Relaxed structures: Pb2TeS

In Pb2TeS, one Te atom in 8 was replaced by Sb, I or Bi. All runs used one cell of 32 atoms, in which the atoms and the lattice relaxed.

Sb substituting for Te in Pb2TeS (P4/mmm), 1 in 8, relaxed in PBEsol (VASP):
{"group": "I4/mmm", "cell": {"a": 12.389, "c": 12.381}, "sites": [["Pb", "4d", 0, 0.5, 0.25], ["Pb", "4e", 0, 0, 0.2472], ["Pb", "8f", 0.25, 0.25, 0.25], ["Pb", "8i", 0, 0.2469, 0], ["Pb", "8j", 0, 0.2505, 0.5], ["S", "16n", 0, 0.2503, 0.2506], ["Sb", "2a", 0, 0, 0], ["Te", "2b", 0, 0, 0.5], ["Te", "4c", 0, 0.5, 0], ["Te", "8h", 0.2497, 0.2497, 0.5]]}

I substituting for Te in Pb2TeS (P4/mmm), 1 in 8, relaxed in PBEsol (VASP):
{"group": "I4/mmm", "cell": {"a": 12.435, "c": 12.447}, "sites": [["I", "2b", 0, 0, 0.5], ["Pb", "4d", 0, 0.5, 0.25], ["Pb", "4e", 0, 0, 0.2435], ["Pb", "8f", 0.25, 0.25, 0.25], ["Pb", "8i", 0, 0.2499, 0], ["Pb", "8j", 0, 0.2567, 0.5], ["S", "16n", 0, 0.2495, 0.2505], ["Te", "2a", 0, 0, 0], ["Te", "4c", 0, 0.5, 0], ["Te", "8h", 0.2497, 0.2497, 0.5]]}

Bi substituting for Te in Pb2TeS (P4/mmm), 1 in 8, relaxed in PBEsol (VASP):
{"group": "I4/mmm", "cell": {"a": 12.409, "c": 12.401}, "sites": [["Bi", "2a", 0, 0, 0], ["Pb", "4d", 0, 0.5, 0.25], ["Pb", "4e", 0, 0, 0.2498], ["Pb", "8f", 0.25, 0.25, 0.25], ["Pb", "8i", 0, 0.2497, 0], ["Pb", "8j", 0, 0.2504, 0.5], ["S", "16n", 0, 0.2507, 0.2509], ["Te", "2b", 0, 0, 0.5], ["Te", "4c", 0, 0.5, 0], ["Te", "8h", 0.2497, 0.2497, 0.5]]}
